Orthorhombic AlCoRhNi from first principles

AlCoRhNi was modelled from TiCo2Ni (P4/mmm) by replacing Ti by Al, then replacing 50% of the Co by Rh in an ordered pattern.

PBEsol: plane-wave DFT (our DFT code), gave the structure
HSE06: hybrid DFT (our DFT code), relaxed for itself
SevenNet-0: machine-learned potential, relaxed for itself
r2SCAN: meta-GGA DFT (our DFT code), relaxed for itself

Computing times, on virtual CPUs of a shared AMD EPYC server
Method | k-points | One run
PBEsol (our DFT code) | 11×11×11 | 48 s on 1 CPU
r2SCAN (our DFT code) | 11×11×11 | 65 s on 1 CPU
MS-PBEl (VASP) | 11×11×11 | not given
HISS (our DFT code) | 9×9×9 | 41 s on 6 CPUs
HSE06 (our DFT code) | 9×9×9 | 47 s on 6 CPUs
RPA@PBEsol (VASP) | n/a | not given
SevenNet-0 | n/a | under 1 s on 1 CPU
PBEsol+DMFT (w2dynamics) | 14×14×12 | not given
One run is the wall time to compute the 4-atom cell from scratch, at fixed geometry with those k-points, plus any analysis of its bands, orbitals and charges, which differs between methods. The RPA's time for a cell covers about twenty starts of its program, on the primitive cell and several k-meshes, which count as one run. DMFT's k-points and times are for primitive cells, which can have fewer atoms, and one run covers its bands and all the iterations of its loop.

The Fermi velocity is from interpolated bands, which at times puts it 10 to 20% too low. HSE06 tends to make a metal's bands too wide and its moments too large, so a GGA is often nearer to measurement. The density of states is a broadened average over interpolated bands, and can be 20% or more from the value at the Fermi level itself. The spins were started parallel, and another order may lie lower.

{"space_group": "Pmmm (No. 47)", "abc_angstrom": [3.523, 3.627, 3.734], "angles": [90, 90, 90], "sites": [["Al", "1a", 0, 0, 0], ["Co", "1g", 0, 0.5, 0.5], ["Rh", "1f", 0.5, 0.5, 0], ["Ni", "1d", 0.5, 0, 0.5]]}

Property | Method and value
Formation energy (eV/atom) | PBEsol gives −0.344, SevenNet-0 gives −0.407
Spin moment per atom (μB) | PBEsol gives 0.51, HSE06 gives 0.72, r2SCAN gives 0.67
Volume per atom (Å³) | PBEsol gives 11.93, SevenNet-0 gives 12.31
Bulk modulus (GPa) | PBEsol gives 201, SevenNet-0 gives 164
Density of states at E_F (states/eV per atom) | PBEsol gives 1.32, HSE06 gives 0.29, r2SCAN gives 0.63
Shear modulus (GPa) | PBEsol gives 71, SevenNet-0 gives 55
Debye temperature from elasticity (K) | PBEsol gives 420, SevenNet-0 gives 371
Highest phonon at Γ (cm⁻¹) | PBEsol gives 343, SevenNet-0 gives 299
Mean Fermi velocity (10⁵ m/s) | PBEsol gives 2.2, r2SCAN gives 3.6

It has no band gap in PBEsol, and the states at the Fermi level are mainly Co d and Ni d. It has none in HISS or HSE06 either. Dynamical mean-field theory (PBEsol+DMFT in w2dynamics; U = 7.3 eV and J = 0.88 eV on Co d; U = 8.5 eV and J = 0.93 eV on Ni d; U = 4.5 eV and J = 0.67 eV on Rh d) describes the paramagnet at 600 K. Such results depend on U and J. The paramagnet is a metal whose quasiparticles are damped, so its mass enhancement is rough. It has a mass enhancement of 2.3 and unscreened d moments of up to 1.0 μB.

At 0 K, PBEsol finds no imaginary vibration at the zone centre. The RPA's numerical error is about 5 meV per atom in a crystal with a clear gap and 15 in one without (40 in a magnetic metal), or at times three times that, so it doesn't resolve smaller differences. Its formation energies count from magnetic elements whose own energies can be 0.1 to 0.2 eV per atom off. In RPA@PBEsol (VASP), at the PBEsol geometry and so with some strain energy, this crystal's formation energy from the elements is −0.352 eV/atom.